Pb5HgTe6 (P-6m2)

This crystal was built from Cd5HgTe6 (P3m1; itself made from CdTe by substitution) by replacing Cd by Pb.

Method
VASP relaxed the cell in PBE, with PBE PAW potentials (Te, Hg, Pb_d), a 500 eV cutoff, Gaussian smearing of 0.02 eV. A copy was also relaxed with the machine-learned potential MACE-MPA-0.

Computing times, on virtual CPUs of a shared server
Method | k-points | One run
PBE (VASP) | 6×6×1 | 1.8 min on 4 CPUs
r2SCAN (VASP) | 6×6×1 | 16 min on 2 CPUs
MACE-MPA-0 | n/a | under 1 s on 1 CPU
One run is the wall time to compute the 12-atom cell from scratch, at fixed geometry with those k-points, plus any analysis of its bands, orbitals and charges, which differs between methods.

The cell's proportions changed by 39% as it relaxed. A machine-learned potential finds that this structure, once disturbed, distorts and gains at least 73 meV per atom.

Structure
The crystal is hexagonal, P-6m2 (No. 187), with a = 5.496 Å, c = 19.442 Å. Its sites are Pb 2i (2/3, 1/3, 0.3315), 2h (1/3, 2/3, 0.1629), 1d (1/3, 2/3, 1/2); Te 2i (2/3, 1/3, 0.1590), 1c (1/3, 2/3, 0), 2h (1/3, 2/3, 0.3316), 1f (2/3, 1/3, 1/2); Hg 1e (2/3, 1/3, 0). Hg has 5 Te at 3.09 to 3.17 Å.

Properties
Method | Formation energy (eV/atom) | Volume per atom (Å³)
PBE | −0.269 | 42.38
MACE-MPA-0 | −0.290 | 43.49

It has no band gap in PBE.

Stability
At 0 K, MACE-MPA-0 finds almost no stiffness against one strain.